Relaxed structures: LaAlO3

Biaxial strain was applied to LaAlO3 in the (0001) plane. Positive strain is tensile. Indices refer to the conventional cell of the ordered crystal (R-3c). On the cubic axes of the simpler crystal in which Al and La aren't told apart, (0001) is of the type {111}. The atoms and the rest of the lattice relaxed, so that the only stress is the imposed one.

LaAlO3 (R-3c), -2% biaxial strain in the (0001) plane, relaxed in PBEsol (VASP):
{"group": "R-3c", "cell": {"a": 5.246, "c": 13.176}, "sites": [["Al", "6b", 0, 0, 0], ["La", "6a", 0, 0, 0.25], ["O", "18e", 0, 0.4733, 0.25]]}

LaAlO3 (R-3c), -1% biaxial strain in the (0001) plane, relaxed in PBEsol (VASP):
{"group": "R-3c", "cell": {"a": 5.299, "c": 13.109}, "sites": [["Al", "6b", 0, 0, 0], ["La", "6a", 0, 0, 0.25], ["O", "18e", 0, 0.4681, 0.25]]}

LaAlO3 (R-3c), +2% biaxial strain in the (0001) plane, relaxed in PBEsol (VASP):
{"group": "R-3c", "cell": {"a": 5.46, "c": 12.926}, "sites": [["Al", "6b", 0, 0, 0], ["La", "6a", 0, 0, 0.25], ["O", "18e", 0, 0.4562, 0.25]]}

LaAlO3 (R-3c), +2% biaxial strain in the (0001) plane, other dimensions held, relaxed in PBEsol (VASP):
{"group": "R-3c", "cell": {"a": 5.46, "c": 13.046}, "sites": [["Al", "6b", 0, 0, 0], ["La", "6a", 0, 0, 0.25], ["O", "18e", 0, 0.4564, 0.25]]}
